Relaxed structures: KNaSn2Cl6

In KNaSn2Cl6, every K atom was replaced by Rb, Ag or Cs. Each began in the structure of KNaSn2Cl6, and the atoms and the lattice relaxed within its symmetry.

RbNaSn2Cl6 (R3), relaxed in PBEsol (doubtful: two programs disagree under PBEsol):
{"group": "R3", "cell": {"a": 7.538, "c": 18.744}, "sites": [["Cl", "9b", 0.0384, 0.6062, 0.0426], ["Cl", "9b", 0.0453, 0.3763, 0.5443], ["Na", "3a", 0, 0, 0.487], ["Rb", "3a", 0, 0, 0.013], ["Sn", "3a", 0, 0, 0.2851], ["Sn", "3a", 0, 0, 0.794]]}

AgNaSn2Cl6 (R3), relaxed in PBEsol:
{"group": "R3", "cell": {"a": 7.174, "c": 18.422}, "sites": [["Ag", "3a", 0, 0, 0.9928], ["Cl", "9b", 0.0599, 0.3713, 0.5485], ["Cl", "9b", 0.06, 0.6971, 0.0464], ["Na", "3a", 0, 0, 0.4862], ["Sn", "3a", 0, 0, 0.2867], ["Sn", "3a", 0, 0, 0.7895]]}

CsNaSn2Cl6 (R3), relaxed in PBEsol (doubtful: two programs disagree under PBEsol):
{"group": "R3", "cell": {"a": 7.581, "c": 18.881}, "sites": [["Cl", "9b", 0.0443, 0.3737, 0.7906], ["Cl", "9b", 0.122, 0.7565, 0.2927], ["Cs", "3a", 0, 0, 0.9745], ["Na", "3a", 0, 0, 0.5146], ["Sn", "3a", 0, 0, 0.2049], ["Sn", "3a", 0, 0, 0.7162]]}

RbNaSn2Cl6 (R3), held on the lattice of KNaSn2Cl6, relaxed in r2SCAN (doubtful: two programs disagree under PBEsol):
{"group": "R3", "cell": {"a": 7.694, "c": 18.903}, "sites": [["Cl", "9b", 0.0504, 0.6158, 0.0381], ["Cl", "9b", 0.0753, 0.3721, 0.546], ["Na", "3a", 0, 0, 0.4839], ["Rb", "3a", 0, 0, 0.0177], ["Sn", "3a", 0, 0, 0.2861], ["Sn", "3a", 0, 0, 0.8001]]}

RbNaSn2Cl6 (R3), held on the lattice of KNaSn2Cl6, relaxed in PBEsol (doubtful: two programs disagree under PBEsol):
{"group": "R3", "cell": {"a": 7.467, "c": 18.702}, "sites": [["Cl", "9b", 0.0347, 0.6025, 0.0429], ["Cl", "9b", 0.0415, 0.3724, 0.5449], ["Na", "3a", 0, 0, 0.4869], ["Rb", "3a", 0, 0, 0.013], ["Sn", "3a", 0, 0, 0.2836], ["Sn", "3a", 0, 0, 0.7932]]}
